Relaxed structures: PtNiSi2

In PtNiSi2, every Ni atom was replaced by Co or Pd. Each began in the structure of PtNiSi2, and the atoms and the lattice relaxed within its symmetry.

PtNiSi2 (Pmn21), relaxed in WC (SIESTA):
{"group": "Pmn2_1", "cell": {"a": 3.499, "b": 5.37, "c": 5.789}, "sites": [["Ni", "2a", 0, 0.7458, 0.1927], ["Pt", "2a", 0, 0.2413, 0.3158], ["Si", "2a", 0, 0.0804, 0.9111], ["Si", "2a", 0, 0.5739, 0.5805]]}

PtCoSi2 (Pmn21), relaxed in WC (SIESTA):
{"group": "Pmn2_1", "cell": {"a": 3.425, "b": 5.278, "c": 5.899}, "sites": [["Co", "2a", 0, 0.7442, 0.2006], ["Pt", "2a", 0, 0.2396, 0.3086], ["Si", "2a", 0, 0.0833, 0.9147], ["Si", "2a", 0, 0.5669, 0.5761]]}

PtPdSi2 (Pmn21), relaxed in PBEsol (VASP):
{"group": "Pmn2_1", "cell": {"a": 3.559, "b": 5.545, "c": 5.967}, "sites": [["Pd", "2a", 0, 0.7469, 0.1909], ["Pt", "2a", 0, 0.2482, 0.3092], ["Si", "2a", 0, 0.0691, 0.9187], ["Si", "2a", 0, 0.5747, 0.5813]]}

PtPdSi2 (Pmn21), relaxed in WC (SIESTA):
{"group": "Pmn2_1", "cell": {"a": 3.547, "b": 5.588, "c": 6.019}, "sites": [["Pd", "2a", 0, 0.7468, 0.1905], ["Pt", "2a", 0, 0.2481, 0.3099], ["Si", "2a", 0, 0.0694, 0.9196], ["Si", "2a", 0, 0.5753, 0.58]]}

PtPdSi2 (Pmn21), held on the lattice of PtNiSi2, relaxed in PBEsol (VASP):
{"group": "Pmn2_1", "cell": {"a": 3.499, "b": 5.341, "c": 5.755}, "sites": [["Pd", "2a", 0, 0.741, 0.1869], ["Pt", "2a", 0, 0.2414, 0.3135], ["Si", "2a", 0, 0.0771, 0.9158], ["Si", "2a", 0, 0.5799, 0.5838]]}

PtPdSi2 (Pmn21), held on the lattice of PtNiSi2, relaxed in WC (SIESTA):
{"group": "Pmn2_1", "cell": {"a": 3.498, "b": 5.37, "c": 5.79}, "sites": [["Pd", "2a", 0, 0.7409, 0.1864], ["Pt", "2a", 0, 0.2414, 0.3141], ["Si", "2a", 0, 0.078, 0.9165], ["Si", "2a", 0, 0.5808, 0.583]]}
